Relaxed structures: La2PdCu3Al4

In La2PdCu3Al4, one Cu atom in 9 (4-fold site) was replaced by Li, Fe or Ag. All runs used one cell of 30 atoms, in which the atoms and the lattice relaxed.

La2PdCu3Al4 (C222), relaxed in PBEsol:
{"group": "C222", "cell": {"a": 6.047, "b": 6.06, "c": 10.072}, "sites": [["Al", "2c", 0, 0.5, 0.5], ["Al", "2d", 0, 0, 0.5], ["Al", "4k", 0.25, 0.25, 0.1271], ["Cu", "2b", 0, 0.5, 0], ["Cu", "4k", 0.25, 0.25, 0.3714], ["La", "4k", 0.25, 0.25, 0.7513], ["Pd", "2a", 0, 0, 0]]}

Li substituting for Cu (4-fold site) in La2PdCu3Al4 (C222), 1 in 9, relaxed in PBEsol:
{"group": "C222", "cell": {"a": 6.084, "b": 18.199, "c": 10.079}, "sites": [["Al", "2c", 0, 0.5, 0.5], ["Al", "2d", 0, 0, 0.5], ["Al", "4h", 0, 0.1656, 0.5], ["Al", "4h", 0, 0.3338, 0.5], ["Al", "4k", 0.25, 0.25, 0.1295], ["Al", "8l", 0.2339, 0.088, 0.8715], ["Cu", "4g", 0, 0.1716, 0], ["Cu", "4k", 0.25, 0.25, 0.374], ["Cu", "8l", 0.2499, 0.4171, 0.6287], ["La", "4k", 0.25, 0.25, 0.7485], ["La", "8l", 0.2468, 0.416, 0.2498], ["Li", "2b", 0, 0.5, 0], ["Pd", "2a", 0, 0, 0], ["Pd", "4g", 0, 0.3344, 0]]}

Fe substituting for Cu (4-fold site) in La2PdCu3Al4 (C222), 1 in 9, spin-polarized, relaxed in PBEsol:
{"group": "C222", "cell": {"a": 6.002, "b": 18.25, "c": 10.042}, "sites": [["Al", "2c", 0, 0.5, 0.5], ["Al", "2d", 0, 0, 0.5], ["Al", "4h", 0, 0.1627, 0.5], ["Al", "4h", 0, 0.3371, 0.5], ["Al", "4k", 0.25, 0.25, 0.1375], ["Al", "8l", 0.2479, 0.415, 0.8812], ["Cu", "4g", 0, 0.1741, 0], ["Cu", "4k", 0.25, 0.25, 0.3796], ["Cu", "8l", 0.2494, 0.0821, 0.6334], ["Fe", "2b", 0, 0.5, 0], ["La", "4k", 0.25, 0.25, 0.7456], ["La", "8l", 0.2462, 0.4198, 0.2419], ["Pd", "2a", 0, 0, 0], ["Pd", "4g", 0, 0.3296, 0]]}

Ag substituting for Cu (4-fold site) in La2PdCu3Al4 (C222), 1 in 9, relaxed in PBEsol:
{"group": "C222", "cell": {"a": 6.051, "b": 18.192, "c": 10.152}, "sites": [["Ag", "2b", 0, 0.5, 0], ["Al", "2c", 0, 0.5, 0.5], ["Al", "2d", 0, 0, 0.5], ["Al", "4h", 0, 0.1679, 0.5], ["Al", "4h", 0, 0.3316, 0.5], ["Al", "4k", 0.25, 0.25, 0.124], ["Al", "8l", 0.2359, 0.0857, 0.8671], ["Cu", "4g", 0, 0.1675, 0], ["Cu", "4k", 0.25, 0.25, 0.3689], ["Cu", "8l", 0.2499, 0.0838, 0.626], ["La", "4k", 0.25, 0.25, 0.7523], ["La", "8l", 0.2469, 0.4156, 0.2531], ["Pd", "2a", 0, 0, 0], ["Pd", "4g", 0, 0.3362, 0]]}
